ZnCd3Ge4N8 (P1)

This crystal was modelled from ZnGeN2 (Pna21) by replacing 75% of the Zn by Cd in an ordered pattern.

Method
Structure relaxed by HSE06 in the program VASP. Relaxed separately: r2SCAN (VASP) and the machine-learned potential SevenNet-0.

Computing times, on virtual CPUs of a shared Intel Xeon server
Method | k-points | One run
HSE06 (VASP) | 3×2×3 | 14 min on 16 CPUs
r2SCAN (VASP) | 5×4×5 | 4.2 min on 16 CPUs
G0W0@r2SCAN (VASP) | 3×2×3 | 40 min on 16 CPUs
evGW0@PBEsol (VASP) | 2×2×2 | 22 min on 16 CPUs
SevenNet-0 | n/a | under 1 s on 1 CPU
One run is the wall time to compute the 16-atom cell from scratch, at fixed geometry with those k-points, plus any analysis of its bands, orbitals and charges, which differs between methods. Semilocal runs correct the energies, forces and stresses of HSE06 (VASP) for a coarse k-mesh, and a single run's time leaves them out.

The HSE06 k-mesh is coarse, which can put its gap about 0.1 eV off.

Properties
Property | HSE06 | r2SCAN | SevenNet-0
Band gap (eV) | 2.52 | 1.57 | n/a
Formation energy (eV/atom) | −0.091 | −0.175 | −0.046
Volume per atom (Å³) | 12.67 | 12.75 | 13.13
Bulk modulus (GPa) | n/a | n/a | 143

In HSE06 the conduction edge is mainly N s and Cd s. The self-consistent evGW0@PBEsol in the program VASP gives a band gap of 2.21 eV.

Stability
At 0 K, SevenNet-0 finds no imaginary vibration in a supercell of 32 atoms. Its HSE06 energy of mixing from ZnGeN2 and CdGeN2 in the Pna21 structure is +15 meV/atom.

Structure
The crystal is triclinic (P1). Its primitive cell in POSCAR format:
ZnCd3Ge4N8
1.0
5.5829 -0.0018 0.0082
-0.0022 6.7756 -0.0006
0.0078 -0.0005 5.3607
N Cd Zn Ge
8 3 1 4
Direct
0.076 0.5917 0.3445
0.9517 0.4073 0.8434
0.4555 0.0942 0.8428
0.5364 0.8937 0.3454
0.1105 0.1558 0.4155
0.886 0.8406 0.9168
0.3856 0.6589 0.8828
0.607 0.3567 0.4183
0.08 0.1228 0.9977
0.9166 0.8709 0.4967
0.5777 0.3816 0.9981
0.4121 0.6262 0.4982
0.0742 0.6251 0.9989
0.9337 0.3778 0.5014
0.4317 0.1259 0.5009
0.5655 0.8708 0.9987